Relaxed structures: Sb2Pb2O7

A uniaxial stress strained Sb2Pb2O7 along [110]. Positive strain is tensile. The atoms and the rest of the lattice relaxed, so that the only stress is the imposed one.

Sb2Pb2O7 (Fd-3m), unstable to distortion according to a learned potential, relaxed in PBE (VASP):
{"group": "Fd-3m", "origin": 2, "cell": {"a": 10.858}, "sites": [["O", "8b", 0.125, 0.125, 0.625], ["O", "48f", 0.0672, 0.375, 0.375], ["Pb", "16d", 0, 0, 0.5], ["Sb", "16c", 0, 0, 0]]}

Sb2Pb2O7 (Fd-3m), -2% uniaxial strain along [110], relaxed in PBE (VASP):
{"group": "Imma", "cell": {"a": 7.524, "b": 7.704, "c": 10.937}, "sites": [["O", "4e", 0, 0.25, 0.0665], ["O", "4e", 0, 0.25, 0.3685], ["O", "4e", 0, 0.25, 0.6816], ["O", "16j", 0.1928, 0.0579, 0.8743], ["Pb", "4b", 0, 0, 0.5], ["Pb", "4c", 0.25, 0.25, 0.25], ["Sb", "4a", 0, 0, 0], ["Sb", "4d", 0.25, 0.25, 0.75]]}

Sb2Pb2O7 (Fd-3m), -1% uniaxial strain along [110], relaxed in PBE (VASP):
{"group": "Imma", "cell": {"a": 7.601, "b": 7.691, "c": 10.894}, "sites": [["O", "4e", 0, 0.25, 0.0668], ["O", "4e", 0, 0.25, 0.3661], ["O", "4e", 0, 0.25, 0.682], ["O", "16j", 0.1926, 0.0576, 0.8746], ["Pb", "4b", 0, 0, 0.5], ["Pb", "4c", 0.25, 0.25, 0.25], ["Sb", "4a", 0, 0, 0], ["Sb", "4d", 0.25, 0.25, 0.75]]}

Sb2Pb2O7 (Fd-3m), +1% uniaxial strain along [110], relaxed in PBE (VASP):
{"group": "Imma", "cell": {"a": 7.691, "b": 7.754, "c": 10.794}, "sites": [["O", "4e", 0, 0.25, 0.067], ["O", "4e", 0, 0.25, 0.3643], ["O", "4e", 0, 0.25, 0.6821], ["O", "16j", 0.1924, 0.0578, 0.8748], ["Pb", "4b", 0, 0, 0.5], ["Pb", "4c", 0.25, 0.25, 0.25], ["Sb", "4a", 0, 0, 0], ["Sb", "4d", 0.25, 0.25, 0.75]]}

Sb2Pb2O7 (Fd-3m), +2% uniaxial strain along [110], relaxed in PBE (VASP):
{"group": "Imma", "cell": {"a": 7.677, "b": 7.831, "c": 10.751}, "sites": [["O", "4e", 0, 0.25, 0.0669], ["O", "4e", 0, 0.25, 0.3655], ["O", "4e", 0, 0.25, 0.6818], ["O", "16j", 0.1925, 0.0584, 0.8746], ["Pb", "4b", 0, 0, 0.5], ["Pb", "4c", 0.25, 0.25, 0.25], ["Sb", "4a", 0, 0, 0], ["Sb", "4d", 0.25, 0.25, 0.75]]}

Sb2Pb2O7 (Fd-3m), +2% uniaxial strain along [110], other dimensions held, relaxed in PBE (VASP):
{"group": "Imma", "cell": {"a": 7.678, "b": 7.831, "c": 10.858}, "sites": [["O", "4e", 0, 0.25, 0.0667], ["O", "4e", 0, 0.25, 0.3652], ["O", "4e", 0, 0.25, 0.682], ["O", "16j", 0.1925, 0.0585, 0.8746], ["Pb", "4b", 0, 0, 0.5], ["Pb", "4c", 0.25, 0.25, 0.25], ["Sb", "4a", 0, 0, 0], ["Sb", "4d", 0.25, 0.25, 0.75]]}
